Relaxed structures: Sr2IrGa2

One point defect at a time was put into Sr2IrGa2: Ga vacancy (9-fold site); Sr vacancy (next to 5 Ga and 3 Ir); Ga interstitial. The perfect cell has 30 atoms. Its lattice was held, and the atoms relaxed.

A neutral Ga vacancy (9-fold site) in Sr2IrGa2 (C2/m), 30-atom cell, relaxed in r2SCAN:
29
Lattice="5.8603 -6.5814 -0.0129 -5.8603 -6.5814 0.0129 5.1335 0 -9.9895" pbc="T T T"
Ga 1.283 -8.781 -9.438
Ga 1.283 -4.382 -9.438
Ga 6.991 -6.581 -9.307
Sr 4.41 -8.779 -8.373
Ir 7.741 -8.781 -8.368
Ir 1.899 -6.581 -8.396
Sr 10.15 -6.581 -8.417
Sr 4.41 -4.384 -8.373
Ir 7.741 -4.382 -8.368
Ga 3.225 -6.581 -6.338
Ga 3.17 -10.921 -6.199
Sr 0.849 -8.78 -6.224
Sr 0.849 -4.383 -6.224
Ga 3.17 -2.242 -6.199
Sr 6.746 -6.581 -6.117
Ga 1.873 -10.888 -3.8
Sr 4.116 -8.619 -3.783
Sr -1.749 -6.581 -3.839
Sr 4.116 -4.544 -3.783
Ga 1.873 -2.275 -3.8
Ir -2.595 -8.751 -1.686
Ir -2.595 -4.412 -1.686
Sr 0.821 -8.713 -1.65
Sr 6.668 -6.581 -1.63
Sr 0.821 -4.45 -1.65
Ir 3.449 -6.581 -1.238
Ga 3.981 -8.892 -0.578
Ga -1.887 -6.581 -0.599
Ga 3.981 -4.271 -0.578

A neutral Ga vacancy (9-fold site) in Sr2IrGa2 (C2/m), 30-atom cell, relaxed in PBEsol:
29
Lattice="5.7576 -6.5168 -0.002 -5.7576 -6.5168 0.002 5.0252 0 -9.9267" pbc="T T T"
Ga 1.192 -8.694 -9.395
Ga 1.192 -4.34 -9.395
Ga 6.825 -6.517 -9.276
Sr 9.957 -6.517 -8.355
Sr 4.298 -8.693 -8.321
Ir 7.58 -8.695 -8.297
Ir 1.826 -6.517 -8.322
Sr 4.298 -4.34 -8.321
Ir 7.58 -4.339 -8.297
Ga 3.159 -6.517 -6.263
Sr 0.814 -8.701 -6.191
Sr 0.814 -4.332 -6.191
Ga 3.119 -10.825 -6.145
Sr 6.607 -6.517 -6.094
Ga 3.119 -2.208 -6.145
Ga 1.837 -10.802 -3.785
Sr 4.055 -8.542 -3.753
Sr -1.685 -6.517 -3.808
Sr 4.055 -4.492 -3.753
Ga 1.837 -2.231 -3.785
Ir -2.541 -8.669 -1.681
Ir -2.541 -4.365 -1.681
Sr 0.811 -8.63 -1.642
Sr 6.554 -6.517 -1.614
Sr 0.811 -4.403 -1.642
Ir 3.37 -6.517 -1.3
Ga 3.945 -8.789 -0.553
Ga -1.832 -6.517 -0.58
Ga 3.945 -4.245 -0.553

A neutral Sr vacancy (next to 5 Ga and 3 Ir) in Sr2IrGa2 (C2/m), 30-atom cell, relaxed in r2SCAN:
29
Lattice="5.8603 -6.5814 -0.0129 -5.8603 -6.5814 0.0129 5.1335 0 -9.9895" pbc="T T T"
Ga 1.3 -8.761 -9.416
Ga 1.3 -4.402 -9.416
Ga 7.582 -6.581 -9.342
Sr 4.393 -8.8 -8.361
Ir 2.053 -6.581 -8.415
Sr 4.393 -4.363 -8.361
Ir 7.716 -8.855 -8.325
Ir 7.716 -4.308 -8.325
Sr 0.712 -8.597 -6.318
Sr 0.712 -4.565 -6.318
Ga 3.065 -10.837 -6.169
Ga 3.257 -6.581 -6.212
Sr 6.779 -6.581 -6.226
Ga 3.065 -2.326 -6.169
Ga 1.863 -6.581 -3.901
Sr 4.261 -8.761 -3.812
Sr -1.696 -6.581 -3.79
Sr 4.261 -4.402 -3.812
Ga 1.891 -10.98 -3.731
Ga 1.891 -2.183 -3.731
Ir 3.246 -6.581 -1.76
Ir -2.584 -8.805 -1.616
Sr 0.792 -8.724 -1.627
Ir -2.584 -4.358 -1.616
Sr 0.792 -4.439 -1.627
Sr 6.485 -6.581 -1.343
Ga 3.883 -8.719 -0.552
Ga -1.924 -6.581 -0.645
Ga 3.883 -4.444 -0.552

A neutral Sr vacancy (next to 5 Ga and 3 Ir) in Sr2IrGa2 (C2/m), 30-atom cell, relaxed in PBEsol:
29
Lattice="5.7576 -6.5168 -0.002 -5.7576 -6.5168 0.002 5.0252 0 -9.9267" pbc="T T T"
Ga 1.18 -8.658 -9.378
Ga 1.18 -4.375 -9.378
Ga 7.363 -6.517 -9.282
Ir 1.98 -6.517 -8.352
Ir 7.555 -8.779 -8.272
Sr 4.286 -8.696 -8.317
Sr 4.286 -4.338 -8.317
Ir 7.555 -4.254 -8.272
Sr 0.678 -8.522 -6.283
Sr 0.678 -4.512 -6.283
Ga 3.185 -6.517 -6.157
Sr 6.641 -6.517 -6.183
Ga 3.012 -10.735 -6.133
Ga 3.012 -2.298 -6.133
Ga 1.828 -6.517 -3.872
Sr 4.191 -8.683 -3.773
Sr -1.652 -6.517 -3.755
Sr 4.191 -4.351 -3.773
Ga 1.853 -10.871 -3.722
Ga 1.853 -2.162 -3.722
Ir 3.2 -6.517 -1.739
Ir -2.537 -8.722 -1.615
Sr 0.793 -8.64 -1.6
Sr 0.793 -4.394 -1.6
Ir -2.537 -4.311 -1.615
Sr 6.393 -6.517 -1.386
Ga -1.858 -6.517 -0.632
Ga 3.884 -8.632 -0.519
Ga 3.884 -4.401 -0.519

A neutral Ga interstitial in Sr2IrGa2 (C2/m), 30-atom cell, relaxed in r2SCAN:
31
Lattice="5.8603 -6.5814 -0.0129 -5.8603 -6.5814 0.0129 5.1335 0 -9.9895" pbc="T T T"
Ga 7.29 -6.581 -9.617
Ga 1.299 -8.756 -9.321
Ga 1.299 -4.407 -9.321
Ir 7.757 -8.768 -8.417
Ir 7.757 -4.394 -8.417
Sr 4.389 -8.834 -8.341
Sr -1.438 -6.581 -8.335
Ir 2.02 -6.581 -8.264
Sr 4.389 -4.329 -8.341
Sr 6.745 -6.581 -6.457
Ga 3.193 -11.088 -6.264
Ga 3.193 -2.075 -6.264
Sr 0.947 -8.764 -6.141
Sr 0.947 -4.398 -6.141
Ga 3.342 -6.581 -6.044
Sr 4.028 -9.233 -3.858
Ga 5.262 -6.581 -3.861
Sr 4.028 -3.929 -3.858
Ga 1.62 -11.239 -3.759
Sr -1.649 -6.581 -3.799
Ga 2.017 -6.581 -3.78
Ga 1.62 -1.924 -3.759
Ir 3.545 -6.581 -1.823
Sr 0.783 -8.806 -1.619
Ir -2.653 -8.708 -1.597
Ir -2.653 -4.455 -1.597
Sr 0.783 -4.357 -1.619
Sr -4.99 -6.581 -1.322
Ga 3.907 -8.787 -0.65
Ga 3.907 -4.376 -0.65
Ga -1.843 -6.581 -0.514

A neutral Ga interstitial in Sr2IrGa2 (C2/m), 30-atom cell, relaxed in PBEsol:
31
Lattice="5.7576 -6.5168 -0.002 -5.7576 -6.5168 0.002 5.0252 0 -9.9267" pbc="T T T"
Ga 7.079 -6.517 -9.557
Ga 1.226 -8.671 -9.282
Ga 1.226 -4.363 -9.282
Sr 4.294 -8.763 -8.288
Ir 7.603 -8.674 -8.348
Sr -1.448 -6.517 -8.307
Ir 7.603 -4.359 -8.348
Sr 4.294 -4.271 -8.288
Ir 1.969 -6.517 -8.204
Sr 6.575 -6.517 -6.424
Ga 3.118 -11.009 -6.191
Ga 3.118 -2.025 -6.191
Sr 0.91 -8.681 -6.12
Sr 0.91 -4.352 -6.12
Ga 3.28 -6.517 -6.005
Ga 1.587 -11.178 -3.758
Sr 3.945 -9.15 -3.832
Sr -1.577 -6.517 -3.767
Ga 1.962 -6.517 -3.756
Ga 5.157 -6.517 -3.819
Sr 3.945 -3.884 -3.832
Ga 1.587 -1.856 -3.758
Ir 3.463 -6.517 -1.79
Sr 0.778 -8.744 -1.614
Ir -2.591 -8.607 -1.611
Ir -2.591 -4.427 -1.611
Sr 0.778 -4.289 -1.614
Sr -4.895 -6.517 -1.317
Ga 3.884 -8.714 -0.636
Ga 3.884 -4.32 -0.636
Ga -1.757 -6.517 -0.494
